Relaxed structures: Pd2SnGe

Films of Pd2SnGe with (100) faces were cut to different thicknesses. Each has the bulk's composition, and bare surfaces. Indices refer to the conventional cell of the ordered crystal (Pmn21). The in-plane lattice was held at the bulk's, and all atoms relaxed.

The (100) surface of Pd2SnGe (Pmn21), 3.6 Å film, relaxed in LDA (VASP):
8
Lattice="6.0891 0 0 0 6.2377 0 0 0 14.7858" pbc="T T F"
Sn 3.046 3.118 5.889
Ge 0.001 0.001 6.366
Pd 1.531 1.56 7.393
Pd 4.558 1.558 7.394
Pd 1.531 4.677 7.392
Pd 4.558 4.679 7.393
Ge 6.088 3.12 8.42
Sn 3.043 6.237 8.897

The (100) surface of Pd2SnGe (Pmn21), 5.4 Å film, relaxed in LDA (VASP):
12
Lattice="6.0891 0 0 0 6.2377 0 0 0 16.5716" pbc="T T F"
Sn 2.696 2.701 6.479
Ge 5.692 0.371 6.614
Pd 4.761 4.32 6.697
Pd 1.467 5.052 6.678
Pd 1.343 1.237 8.286
Pd 4.625 1.926 8.286
Ge 0.389 3.57 8.286
Sn 3.359 5.806 8.286
Pd 4.761 4.32 9.874
Pd 1.467 5.052 9.893
Ge 5.692 0.371 9.957
Sn 2.696 2.701 10.092

The (100) surface of Pd2SnGe (Pmn21), 7.1 Å film, relaxed in LDA (VASP):
16
Lattice="6.0891 0 0 0 6.2377 0 0 0 18.3574" pbc="T T F"
Sn 2.671 2.665 6.47
Ge 5.664 0.378 6.604
Pd 4.727 4.328 6.693
Pd 1.452 5.051 6.679
Pd 1.314 1.21 8.281
Pd 4.637 1.934 8.258
Ge 0.37 3.599 8.274
Sn 3.345 5.786 8.303
Ge 5.719 0.48 10.083
Sn 2.744 2.667 10.055
Pd 4.775 4.329 10.077
Pd 1.452 5.053 10.099
Pd 1.362 1.209 11.665
Pd 4.637 1.932 11.678
Ge 0.425 3.497 11.754
Sn 3.418 5.784 11.888
